Relaxed structures: TaCoP

In TaCoP, a fraction x of the Ta atoms was replaced by Nb. Every composition used one cell of 12 atoms with 4 of these sites, and the atoms and the lattice relaxed.

TaCoP (Pnma), relaxed in SOGGA11 (VASP):
{"group": "Pnma", "cell": {"a": 6.211, "b": 3.622, "c": 7.042}, "sites": [["Co", "4c", 0.1503, 0.25, 0.4355], ["P", "4c", 0.22, 0.75, 0.6226], ["Ta", "4c", 0.0259, 0.25, 0.8314]]}

Ta3NbCo4P4 (Pm), relaxed in PBEsol (VASP):
{"group": "Pm", "cell": {"a": 6.055, "b": 3.566, "c": 6.878, "beta": 90.03}, "sites": [["Co", "1a", 0.3511, 0, 0.0615], ["Co", "1a", 0.8542, 0, 0.4381], ["Co", "1b", 0.1466, 0.5, 0.5642], ["Co", "1b", 0.6489, 0.5, 0.9353], ["Nb", "1b", 0.5249, 0.5, 0.3274], ["P", "1a", 0.2217, 0, 0.3794], ["P", "1a", 0.7205, 0, 0.1212], ["P", "1b", 0.2792, 0.5, 0.88], ["P", "1b", 0.7782, 0.5, 0.6196], ["Ta", "1a", 0.475, 0, 0.6729], ["Ta", "1a", 0.9751, 0, 0.8272], ["Ta", "1b", 0.0246, 0.5, 0.1732]]}

Ta3NbCo4P4 (Pm), relaxed in SOGGA11 (VASP):
{"group": "Pm", "cell": {"a": 6.208, "b": 3.62, "c": 7.036, "beta": 90.04}, "sites": [["Co", "1a", 0.3485, 0, 0.0615], ["Co", "1a", 0.8538, 0, 0.4387], ["Co", "1b", 0.1484, 0.5, 0.5655], ["Co", "1b", 0.6513, 0.5, 0.9331], ["Nb", "1b", 0.5268, 0.5, 0.332], ["P", "1a", 0.2223, 0, 0.3765], ["P", "1a", 0.7188, 0, 0.1247], ["P", "1b", 0.2798, 0.5, 0.8782], ["P", "1b", 0.7781, 0.5, 0.6204], ["Ta", "1a", 0.4736, 0, 0.6684], ["Ta", "1a", 0.9732, 0, 0.8314], ["Ta", "1b", 0.0255, 0.5, 0.1695]]}

TaNbCo2P2 (Pmn21), relaxed in PBEsol (VASP):
{"group": "Pmn2_1", "cell": {"a": 3.566, "b": 6.059, "c": 6.878}, "sites": [["Co", "2a", 0, 0.3975, 0.0621], ["Co", "2a", 0, 0.8967, 0.4369], ["Nb", "2a", 0, 0.775, 0.8274], ["P", "2a", 0, 0.0287, 0.1204], ["P", "2a", 0, 0.5285, 0.3798], ["Ta", "2a", 0, 0.2749, 0.6734]]}

TaNbCo2P2 (Pmn21), relaxed in SOGGA11 (VASP):
{"group": "Pmn2_1", "cell": {"a": 3.617, "b": 6.21, "c": 7.026}, "sites": [["Co", "2a", 0, 0.3998, 0.0621], ["Co", "2a", 0, 0.8977, 0.4365], ["Nb", "2a", 0, 0.7775, 0.8321], ["P", "2a", 0, 0.0295, 0.1226], ["P", "2a", 0, 0.5278, 0.3773], ["Ta", "2a", 0, 0.276, 0.6693]]}

TaNb3Co4P4 (Pm), relaxed in PBEsol (VASP):
{"group": "Pm", "cell": {"a": 6.063, "b": 3.567, "c": 6.879, "beta": 90.01}, "sites": [["Co", "1a", 0.3524, 0, 0.0611], ["Co", "1a", 0.8548, 0, 0.4396], ["Co", "1b", 0.1453, 0.5, 0.5638], ["Co", "1b", 0.6484, 0.5, 0.9367], ["Nb", "1a", 0.4746, 0, 0.6727], ["Nb", "1b", 0.0249, 0.5, 0.173], ["Nb", "1b", 0.5251, 0.5, 0.3268], ["P", "1a", 0.2219, 0, 0.3795], ["P", "1a", 0.7209, 0, 0.1209], ["P", "1b", 0.279, 0.5, 0.8801], ["P", "1b", 0.7776, 0.5, 0.6193], ["Ta", "1a", 0.975, 0, 0.8267]]}

TaNb3Co4P4 (Pm), relaxed in SOGGA11 (VASP):
{"group": "Pm", "cell": {"a": 6.207, "b": 3.617, "c": 7.018, "beta": 90.02}, "sites": [["Co", "1a", 0.3508, 0, 0.0606], ["Co", "1a", 0.8544, 0, 0.4409], ["Co", "1b", 0.1458, 0.5, 0.5645], ["Co", "1b", 0.651, 0.5, 0.9356], ["Nb", "1a", 0.4721, 0, 0.6681], ["Nb", "1b", 0.0269, 0.5, 0.1688], ["Nb", "1b", 0.527, 0.5, 0.3309], ["P", "1a", 0.2227, 0, 0.3769], ["P", "1a", 0.7207, 0, 0.1245], ["P", "1b", 0.2795, 0.5, 0.8782], ["P", "1b", 0.7758, 0.5, 0.6203], ["Ta", "1a", 0.9733, 0, 0.8307]]}

NbCoP (Pnma), relaxed in r2SCAN (VASP):
{"group": "Pnma", "cell": {"a": 6.108, "b": 3.575, "c": 6.91}, "sites": [["Co", "4c", 0.146, 0.25, 0.4382], ["Nb", "4c", 0.0253, 0.25, 0.8279], ["P", "4c", 0.2203, 0.75, 0.6199]]}

NbCoP (Pnma), relaxed in PBEsol (VASP):
{"group": "Pnma", "cell": {"a": 6.068, "b": 3.567, "c": 6.879}, "sites": [["Co", "4c", 0.1462, 0.25, 0.4383], ["Nb", "4c", 0.0252, 0.25, 0.8269], ["P", "4c", 0.2216, 0.75, 0.6201]]}

NbCoP (Pnma), relaxed in SOGGA11 (VASP):
{"group": "Pnma", "cell": {"a": 6.208, "b": 3.614, "c": 7.009}, "sites": [["Co", "4c", 0.1475, 0.25, 0.4388], ["Nb", "4c", 0.0274, 0.25, 0.8311], ["P", "4c", 0.2224, 0.75, 0.6224]]}
